Relaxed structures: Ga2Al3As3Sb2

Films of Ga2Al3As3Sb2 were cut with (010) or (100) faces. Each has the bulk's composition, and bare surfaces. Indices refer to the conventional cell of the ordered crystal (Imm2). On the tetragonal axes of the simpler crystal in which Al and Ga aren't told apart, (010) is of the type {100} and (100) is of the type {100}. The in-plane lattice was held at the bulk's, and all atoms relaxed.

The (010) surface of Ga2Al3As3Sb2 (Imm2), 8.3 Å film, relaxed in HSE06:
40
Lattice="29.3188 0 0 0 4.1569 0 0 0 19.2282" pbc="T T F"
Sb 10.011 0 6.081
As 16.336 0 6.238
Sb 28.138 0 6.158
As 21.865 0 6.28
As 4.379 0 6.456
Al 15.192 2.078 6.873
Ga 20.722 2.078 6.977
Al 26.807 2.078 6.994
Ga 8.791 2.078 7.065
Al 3.271 2.078 7.174
Al 11.487 0 8.316
Al 17.512 0 8.396
Ga 23.119 0 8.407
Al 0.045 0 8.54
Sb 13.117 2.078 8.488
Ga 5.646 0 8.577
As 18.887 2.078 8.571
Sb 24.729 2.078 8.614
As 7.043 2.078 8.75
As 1.43 2.078 8.763
As 16.09 0 10.465
As 21.703 0 10.478
Sb 10.07 0 10.614
As 4.228 0 10.657
Sb 27.776 0 10.74
Al 14.705 2.078 10.688
Ga 20.305 2.078 10.651
Al 2.852 2.078 10.832
Ga 8.46 2.078 10.822
Al 26.146 2.078 10.913
Al 17.93 0 12.054
Al 12.148 0 12.234
Ga 23.451 0 12.164
Ga 6.063 0 12.251
Al 0.533 0 12.355
As 19.039 2.078 12.772
As 7.205 2.078 12.949
As 1.676 2.078 12.99
Sb 13.478 2.078 13.07
Sb 24.67 2.078 13.147

The (010) surface of Ga2Al3As3Sb2 (Imm2), 8.3 Å film, relaxed in PBEsol:
40
Lattice="29.2048 0 0 0 4.1483 0 0 0 19.2282" pbc="T T F"
Sb 9.976 0 6.073
Sb 28.024 0 6.137
As 16.295 0 6.252
As 21.768 0 6.292
As 4.384 0 6.434
Al 15.158 2.074 6.925
Ga 20.64 2.074 7.014
Al 26.711 2.074 7.024
Ga 8.775 2.074 7.081
Al 3.279 2.074 7.18
Al 11.423 0 8.321
Al 17.439 0 8.424
Ga 23.008 0 8.415
Al 0.031 0 8.519
Sb 13.056 2.074 8.509
Ga 5.626 0 8.559
As 18.812 2.074 8.606
Sb 24.612 2.074 8.618
As 1.414 2.074 8.745
As 7.014 2.074 8.743
As 16.017 0 10.484
As 21.616 0 10.485
As 4.209 0 10.622
Sb 10.009 0 10.61
Sb 27.658 0 10.72
Al 14.633 2.074 10.709
Ga 20.229 2.074 10.669
Al 2.836 2.074 10.804
Ga 8.406 2.074 10.813
Al 26.025 2.074 10.908
Al 17.881 0 12.048
Ga 23.378 0 12.147
Ga 6.038 0 12.214
Al 12.109 0 12.204
Al 0.555 0 12.303
As 18.987 2.074 12.794
As 7.166 2.074 12.937
As 1.692 2.074 12.976
Sb 13.422 2.074 13.091
Sb 24.579 2.074 13.155

The (010) surface of Ga2Al3As3Sb2 (Imm2), 8.3 Å film, relaxed in r2SCAN:
40
Lattice="29.2893 0 0 0 4.1547 0 0 0 19.2282" pbc="T T F"
Sb 9.994 0 6.086
Sb 28.109 0 6.157
As 16.331 0 6.251
As 21.836 0 6.293
As 4.382 0 6.453
Al 15.185 2.077 6.862
Ga 20.699 2.077 6.984
Al 26.766 2.077 6.974
Ga 8.778 2.077 7.062
Al 3.27 2.077 7.154
Al 11.472 0 8.324
Al 17.502 0 8.41
Ga 23.085 0 8.417
Al 0.051 0 8.54
Sb 13.108 2.077 8.479
Ga 5.641 0 8.572
As 18.874 2.077 8.579
Sb 24.695 2.077 8.603
As 1.437 2.077 8.748
As 7.033 2.077 8.74
As 16.082 0 10.48
As 21.678 0 10.489
As 4.23 0 10.649
Sb 10.05 0 10.625
Sb 27.753 0 10.749
Al 14.696 2.077 10.688
Ga 20.286 2.077 10.656
Al 2.858 2.077 10.819
Ga 8.44 2.077 10.811
Al 26.117 2.077 10.904
Al 17.915 0 12.074
Ga 6.054 0 12.244
Ga 23.422 0 12.166
Al 12.122 0 12.254
Al 0.54 0 12.366
As 19.026 2.077 12.775
As 7.191 2.077 12.935
As 1.687 2.077 12.978
Sb 13.464 2.077 13.071
Sb 24.638 2.077 13.142
